Relaxed structures: AuGa2

In AuGa2, every Ga atom was replaced by Al or In. Each began in the structure of AuGa2, and the atoms and the lattice relaxed within its symmetry.

AuAl2 (Fm-3m), held on the lattice of AuGa2, relaxed in PBE (VASP):
{"group": "Fm-3m", "cell": {"a": 6.204}, "sites": [["Al", "8c", 0.25, 0.25, 0.25], ["Au", "4a", 0, 0, 0]]}
